Mo6CoNi (Pm-3)

Mo6CoNi was built from Mo6IrPt (Pm-3; itself made from Mo6RuIr by substitution) by replacing Ir by Co, then replacing Pt by Ni.

Method
PBEsol: plane-wave DFT (VASP), gave the structure
PET-OMat-S: machine-learned potential, relaxed for itself
LDA: all-electron DFT (FLEUR), at the PBEsol geometry

Computing times, on virtual CPUs of a shared server
Method | k-points | One run
PBEsol (VASP) | 8×8×8 | not given
LDA (FLEUR) | 8×8×8 | 24 min on 4 CPUs
PET-OMat-S | n/a | under 1 s on 1 CPU
One run is the wall time to compute the 8-atom cell from scratch, at fixed geometry with those k-points, plus any analysis of its bands, orbitals and charges, which differs between methods.

Bulk Mo6CoNi was computed with parallel spins. At its relaxed geometry under PBEsol, the lower of two antiparallel starts ends within 15 meV per magnetic atom, so the true order is left open.

Structure
The crystal is cubic (Pm-3). Its primitive cell in JSON:
{"lattice_angstrom": [[4.8308, 0.0, 0.0], [0.0, 4.8308, 0.0], [0.0, 0.0, 4.8308]], "species": ["Mo", "Mo", "Mo", "Mo", "Mo", "Mo", "Co", "Ni"], "fractional": [[0.0, 0.5, 0.7491], [0.5, 0.2509, 0.0], [0.7491, 0.0, 0.5], [0.0, 0.5, 0.2509], [0.5, 0.7491, 0.0], [0.2509, 0.0, 0.5], [0.5, 0.5, 0.5], [0.0, 0.0, 0.0]]}

Properties
Method | Formation energy (eV/atom) | Spin moment per atom (μB) | Volume per atom (Å³) | Bulk modulus (GPa)
PBEsol | 0.047 | 0.10 | 14.09 | n/a
PET-OMat-S | 0.044 | n/a | 14.50 | 240
LDA | n/a | 0.00 | n/a | n/a

It has no band gap in PBEsol, and the states at the Fermi level are mainly Mo d and Co d. With 10×10×10 k-points in place of 8×8×8, PBEsol gives a spin moment per atom of 0.13 μB. Local-orbital PBE in the program CP2K has no result, as it failed a test of convergence.

Stability
At 0 K, PET-OMat-S finds no imaginary vibration in a supercell of 64 atoms. In PBEsol it is unstable against its elements.